Relaxed structures: AgCd2AlTe4

The amount of Fe in AgCd2AlTe4 was varied, by putting it in place of one Cd atom (site 2 of 2) in cells of 32 and 16 atoms. In each cell the atoms and the lattice relaxed.

Fe substituting for Cd (site 2 of 2) in AgCd2AlTe4 (Amm2), 12.5% Fe, spin-polarized, relaxed in r2SCAN:
32
Lattice="-8.9467 0 0 4.4734 9.0122 6.477 -4.4734 9.0052 -6.4672" pbc="T T T"
Te -8.947 9.016 -5.059
Te -4.473 8.883 -5.026
Cd -11.099 8.989 -3.362
Cd -6.794 8.989 -3.362
Al -11.106 4.528 -3.161
Al -6.787 4.528 -3.161
Al -6.802 13.504 -3.088
Al -2.144 13.504 -3.088
Te -6.643 2.376 -1.682
Te -2.304 2.376 -1.682
Te -6.642 6.664 -1.664
Te -2.305 6.664 -1.664
Te -6.637 11.324 -1.663
Te -2.31 11.324 -1.663
Te -6.788 15.647 -1.57
Te -2.159 15.647 -1.57
Cd -8.947 2.289 -0.06
Cd -8.947 6.721 -0.047
Cd -8.947 11.301 -0.043
Fe -8.947 15.678 -0.016
Ag -4.473 15.7 -0.02
Ag -4.473 2.381 0.06
Ag -4.473 6.657 0.085
Ag -4.473 11.386 0.099
Te -4.473 9.016 1.457
Te 0 9.006 1.605
Te -4.473 4.507 1.813
Te -4.473 13.566 1.774
Te 0 13.614 1.763
Te 0 4.507 1.865
Cd -6.588 8.986 3.199
Cd -2.359 8.986 3.199

Fe substituting for Cd (site 2 of 2) in AgCd2AlTe4 (Amm2), 12.5% Fe, spin-polarized, relaxed in PBEsol:
32
Lattice="-8.8883 0 0 4.4442 8.9163 6.3688 -4.4442 8.9153 -6.3673" pbc="T T T"
Te -4.444 8.768 -4.977
Te -8.888 8.926 -4.995
Cd -11.04 8.896 -3.323
Cd -6.737 8.896 -3.323
Al -11.041 4.483 -3.132
Al -6.736 4.483 -3.132
Al -6.758 13.377 -3.037
Al -2.131 13.377 -3.037
Te -6.59 2.343 -1.64
Te -2.298 2.343 -1.64
Te -6.588 6.614 -1.629
Te -2.301 6.614 -1.629
Te -6.582 11.187 -1.628
Te -2.306 11.187 -1.628
Te -6.765 15.507 -1.499
Te -2.123 15.507 -1.499
Cd -8.888 2.273 -0.057
Cd -8.888 6.656 -0.054
Cd -8.888 11.179 -0.049
Fe -8.888 15.508 -0.013
Ag -4.444 15.543 -0.045
Ag -4.444 2.353 0.051
Ag -4.444 6.592 0.072
Ag -4.444 11.252 0.086
Te -4.444 8.917 1.43
Te 0 8.911 1.596
Te -4.444 13.428 1.693
Te 0 13.494 1.683
Te -4.444 4.463 1.753
Te 0 4.467 1.826
Cd -6.547 8.882 3.162
Cd -2.342 8.882 3.162

Fe substituting for Cd (site 2 of 2) in AgCd2AlTe4 (Amm2), 25% Fe, spin-polarized, relaxed in r2SCAN:
16
Lattice="-4.4503 -0.0077 -6.4419 4.4503 -0.0077 -6.4419 0 -8.9832 -0.0107" pbc="T T T"
Te 0 -0.142 -11.399
Te 0 -4.409 -11.107
Te -2.151 -6.659 -8.128
Te 2.151 -6.659 -8.128
Te -2.305 -2.365 -8.017
Te 2.305 -2.365 -8.017
Ag 0 -2.305 -6.471
Ag 0 -6.593 -6.366
Te 0 -8.97 -5.036
Te 0 -4.436 -4.679
Cd -2.127 -0.047 -3.303
Cd 2.127 -0.047 -3.303
Al -2.138 -4.478 -3.12
Al 2.138 -4.478 -3.12
Cd 0 -6.709 -0.056
Fe 0 -2.327 -0.01

Fe substituting for Cd (site 2 of 2) in AgCd2AlTe4 (Amm2), 25% Fe, spin-polarized, relaxed in PBEsol:
16
Lattice="-4.4002 -0.0006 -6.3368 4.4002 -0.0006 -6.3368 0 -8.8859 -0.0009" pbc="T T T"
Fe 0 -2.315 -12.669
Te 0 -0.166 -11.24
Te 0 -4.319 -10.966
Te -2.119 -6.593 -7.98
Te 2.119 -6.593 -7.98
Te -2.3 -2.31 -7.84
Te 2.3 -2.31 -7.84
Ag 0 -2.265 -6.377
Ag 0 -6.523 -6.263
Te 0 -8.865 -4.951
Te 0 -4.374 -4.636
Cd -2.12 -0.057 -3.239
Cd 2.12 -0.057 -3.239
Al -2.127 -4.414 -3.072
Al 2.127 -4.414 -3.072
Cd 0 -6.638 -0.029
